Crystal record: AuZn2Sn2 (Ccc2)

The starting structure is that of PtSn4 (Ccce), with half of the Sn replaced by Zn and Pt replaced by Au in one ordered arrangement.

Structure relaxed by PBE in the program VASP.

Computing times, on virtual CPUs of a shared server
Method | k-points | One run
PBE (VASP) | 6×6×6 | 4.9 min on 2 CPUs
One run is the wall time to compute the 10-atom cell from scratch, at fixed geometry with those k-points, plus any analysis of its bands, orbitals and charges, which differs between methods.

A machine-learned potential finds that this structure, once disturbed, distorts and gains at least 6 meV per atom. The density of states is a broadened average over interpolated bands, and can be 20% or more from the value at the Fermi level itself. The k-mesh alone can make changes of about 3% in the density of states, so its trend here is hardly resolved.

The crystal is orthorhombic (Ccc2). Its primitive cell in JSON:
{"lattice_angstrom": [[-5.9478, 3.0423, 0.0], [5.9478, 3.0423, 0.0], [0.0, 0.0, -6.0971]], "species": ["Zn", "Zn", "Zn", "Zn", "Sn", "Sn", "Sn", "Sn", "Au", "Au"], "fractional": [[0.9564, 0.1708, 0.1793], [0.0436, 0.8292, 0.1793], [0.1708, 0.9564, 0.6793], [0.8292, 0.0436, 0.6793], [0.4942, 0.7219, 0.3356], [0.5058, 0.2781, 0.3356], [0.2781, 0.5058, 0.8356], [0.7219, 0.4942, 0.8356], [0.5, 0.0, 0.9703], [0.0, 0.5, 0.4703]]}

Property | PBE
Formation energy (eV/atom) | 0.002
Volume per atom (Å³) | 22.07
Density of states at E_F (states/eV per atom) | 0.40

It has no band gap in PBE. The machine-learned potential PET-MAD-S 1.6 has no result, as it relaxes the parent to another structure.